Relaxed structures: BaCaCdSb2

A uniaxial stress strained BaCaCdSb2 along [100]. Positive strain is tensile. The atoms and the rest of the lattice relaxed, so that the only stress is the imposed one.

BaCaCdSb2 (Cmc21), relaxed in HSE06 (VASP):
{"group": "Cmc2_1", "cell": {"a": 4.758, "b": 18.804, "c": 7.476}, "sites": [["Ba", "4a", 0, 0.1975, 0.0013], ["Ca", "4a", 0, 0.0214, 0.6995], ["Cd", "4a", 0, 0.4055, 0.8688], ["Sb", "4a", 0, 0.1667, 0.4823], ["Sb", "4a", 0, 0.4416, 0.4825]]}

BaCaCdSb2 (Cmc21), relaxed in PBEsol (VASP):
{"group": "Cmc2_1", "cell": {"a": 4.715, "b": 18.488, "c": 7.35}, "sites": [["Ba", "4a", 0, 0.1981, 0.0034], ["Ca", "4a", 0, 0.0198, 0.6992], ["Cd", "4a", 0, 0.4058, 0.8686], ["Sb", "4a", 0, 0.1669, 0.4846], ["Sb", "4a", 0, 0.4404, 0.4785]]}

BaCaCdSb2 (Cmc21), +1% uniaxial strain along [100], relaxed in HSE06 (VASP):
{"group": "Cmc2_1", "cell": {"a": 4.806, "b": 18.722, "c": 7.461}, "sites": [["Ba", "4a", 0, 0.198, 0.0007], ["Ca", "4a", 0, 0.0204, 0.7004], ["Cd", "4a", 0, 0.4056, 0.8695], ["Sb", "4a", 0, 0.1662, 0.4819], ["Sb", "4a", 0, 0.441, 0.482]]}

BaCaCdSb2 (Cmc21), +1% uniaxial strain along [100], relaxed in PBEsol (VASP):
{"group": "Cmc2_1", "cell": {"a": 4.762, "b": 18.402, "c": 7.335}, "sites": [["Ba", "4a", 0, 0.1986, 0.0028], ["Ca", "4a", 0, 0.0188, 0.7002], ["Cd", "4a", 0, 0.4058, 0.8693], ["Sb", "4a", 0, 0.1665, 0.4843], ["Sb", "4a", 0, 0.4398, 0.4779]]}

BaCaCdSb2 (Cmc21), +1% uniaxial strain along [100], relaxed in r2SCAN (VASP):
{"group": "Cmc2_1", "cell": {"a": 4.805, "b": 18.744, "c": 7.477}, "sites": [["Ba", "4a", 0, 0.1983, 0.0009], ["Ca", "4a", 0, 0.0202, 0.7008], ["Cd", "4a", 0, 0.4062, 0.8688], ["Sb", "4a", 0, 0.1657, 0.4819], ["Sb", "4a", 0, 0.4411, 0.4821]]}

BaCaCdSb2 (Cmc21), +2% uniaxial strain along [100], relaxed in HSE06 (VASP):
{"group": "Cmc2_1", "cell": {"a": 4.853, "b": 18.641, "c": 7.449}, "sites": [["Ba", "4a", 0, 0.1985, 0.4999], ["Ca", "4a", 0, 0.0194, 0.7987], ["Cd", "4a", 0, 0.4058, 0.6299], ["Sb", "4a", 0, 0.1657, 0.0186], ["Sb", "4a", 0, 0.4404, 0.0185]]}

BaCaCdSb2 (Cmc21), +2% uniaxial strain along [100], relaxed in PBEsol (VASP):
{"group": "Cmc2_1", "cell": {"a": 4.809, "b": 18.317, "c": 7.319}, "sites": [["Ba", "4a", 0, 0.1991, 0.002], ["Ca", "4a", 0, 0.0177, 0.7012], ["Cd", "4a", 0, 0.4058, 0.8699], ["Sb", "4a", 0, 0.166, 0.484], ["Sb", "4a", 0, 0.4392, 0.4773]]}

BaCaCdSb2 (Cmc21), +2% uniaxial strain along [100], relaxed in r2SCAN (VASP):
{"group": "Cmc2_1", "cell": {"a": 4.852, "b": 18.663, "c": 7.463}, "sites": [["Ba", "4a", 0, 0.1988, 0.0002], ["Ca", "4a", 0, 0.0192, 0.7017], ["Cd", "4a", 0, 0.4063, 0.8694], ["Sb", "4a", 0, 0.1652, 0.4815], ["Sb", "4a", 0, 0.4405, 0.4816]]}

BaCaCdSb2 (Cmc21), +3% uniaxial strain along [100], relaxed in HSE06 (VASP):
{"group": "Cmc2_1", "cell": {"a": 4.901, "b": 18.563, "c": 7.435}, "sites": [["Ba", "4a", 0, 0.199, 0.9995], ["Ca", "4a", 0, 0.0184, 0.7022], ["Cd", "4a", 0, 0.4061, 0.8708], ["Sb", "4a", 0, 0.1651, 0.481], ["Sb", "4a", 0, 0.4398, 0.481]]}

BaCaCdSb2 (Cmc21), +3% uniaxial strain along [100], relaxed in PBEsol (VASP):
{"group": "Cmc2_1", "cell": {"a": 4.856, "b": 18.232, "c": 7.301}, "sites": [["Ba", "4a", 0, 0.1995, 0.0011], ["Ca", "4a", 0, 0.0166, 0.7025], ["Cd", "4a", 0, 0.4059, 0.8706], ["Sb", "4a", 0, 0.1654, 0.4836], ["Sb", "4a", 0, 0.4386, 0.4766]]}

BaCaCdSb2 (Cmc21), +3% uniaxial strain along [100], relaxed in r2SCAN (VASP):
{"group": "Cmc2_1", "cell": {"a": 4.9, "b": 18.582, "c": 7.45}, "sites": [["Ba", "4a", 0, 0.1993, 0.9995], ["Ca", "4a", 0, 0.0182, 0.7027], ["Cd", "4a", 0, 0.4066, 0.87], ["Sb", "4a", 0, 0.1646, 0.481], ["Sb", "4a", 0, 0.4398, 0.4812]]}

BaCaCdSb2 (Cmc21), +3% uniaxial strain along [100], other dimensions held, relaxed in HSE06 (VASP):
{"group": "Cmc2_1", "cell": {"a": 4.901, "b": 18.804, "c": 7.475}, "sites": [["Ba", "4a", 0, 0.1983, 0.9994], ["Ca", "4a", 0, 0.0195, 0.7013], ["Cd", "4a", 0, 0.4061, 0.8705], ["Sb", "4a", 0, 0.1651, 0.4808], ["Sb", "4a", 0, 0.4408, 0.4825]]}

BaCaCdSb2 (Cmc21), +3% uniaxial strain along [100], other dimensions held, relaxed in PBEsol (VASP):
{"group": "Cmc2_1", "cell": {"a": 4.856, "b": 18.488, "c": 7.35}, "sites": [["Ba", "4a", 0, 0.1989, 0.0008], ["Ca", "4a", 0, 0.0177, 0.7016], ["Cd", "4a", 0, 0.4061, 0.8703], ["Sb", "4a", 0, 0.1653, 0.483], ["Sb", "4a", 0, 0.4396, 0.4786]]}

BaCaCdSb2 (Cmc21), +3% uniaxial strain along [100], other dimensions held, relaxed in r2SCAN (VASP):
{"group": "Cmc2_1", "cell": {"a": 4.9, "b": 18.827, "c": 7.49}, "sites": [["Ba", "4a", 0, 0.1987, 0.9994], ["Ca", "4a", 0, 0.0192, 0.7018], ["Cd", "4a", 0, 0.4066, 0.8698], ["Sb", "4a", 0, 0.1647, 0.4808], ["Sb", "4a", 0, 0.4408, 0.4826]]}
